Crystal record: Ge3Sn3Se2Te4 (C2/m)

Ge3Sn3Se2Te4 was built from Pb3Sn3Se2Te4 (C2/m; itself made from PbSnTe2 by substitution) by replacing Pb by Ge.

The DFT code relaxed the cell in r2SCAN, with the DFT code's soft PAW datasets, plane waves to 500 eV, Gaussian smearing of 0.1 eV. A copy was also relaxed with the hybrid HSE06 and PBEsol.

Computing times, on virtual CPUs of a shared AMD EPYC server
Method | k-points | One run
r2SCAN | 7×4×7 | 1.9 min on 2 CPUs
PBEsol | 7×4×7 | 2.2 min on 1 CPU
HSE06 | 7×4×7 | 67 s on 16 CPUs
HISS | 7×4×7 | 71 s on 16 CPUs
One run is the wall time to compute the 12-atom cell from scratch, at fixed geometry with those k-points, plus any analysis of its bands, orbitals and charges, which differs between methods.

A machine-learned potential finds that this structure, once disturbed, distorts and gains at least 6 meV per atom. Spin-orbit coupling is left out of the properties listed below, though the crystal holds Te.

The crystal is monoclinic (C2/m). Its primitive cell in fractional coordinates:
a, b, c = 4.262, 8.762, 9.71 Å; α, β, γ = 104.24°, 102.68°, 90°
Se 0.1639 0.0837 0.3278
Se 0.8361 0.9163 0.6722
Sn 0 0 0
Sn 0.332 0.7049 0.6639
Sn 0.668 0.2951 0.3361
Te 0.1626 0.5979 0.3252
Te 0.8374 0.4021 0.6748
Te 0.4937 0.2604 0.9874
Te 0.5063 0.7396 0.0126
Ge 0.3361 0.1824 0.6723
Ge 0.6639 0.8176 0.3277
Ge 0 0.5 0

The polar vibrations of monochalcogenides of Ge, Sn or Pb are sensitive to the pseudopotential, the basis and, with a narrow gap or none, the k-mesh. Under one functional, two programs can differ on them by tens of cm⁻¹, and even on whether the cell is stable, so a difference between methods needn't come from the functional. At 0 K, r2SCAN finds it unstable, with imaginary vibration at the zone centre (down to 50i cm⁻¹).

Band gap (eV): r2SCAN gives 0.17, HSE06 gives 0.30, PBEsol gives 0.00
Formation energy (eV/atom): r2SCAN gives −0.162, HSE06 gives −0.174, PBEsol gives −0.223
Volume per atom (Å³): r2SCAN gives 28.53, HSE06 gives 28.33, PBEsol gives 26.83
Bulk modulus (GPa): PBEsol gives 51

The machine-learned potential PET-MAD-S 1.6 disagrees on the bulk modulus, giving 27 GPa.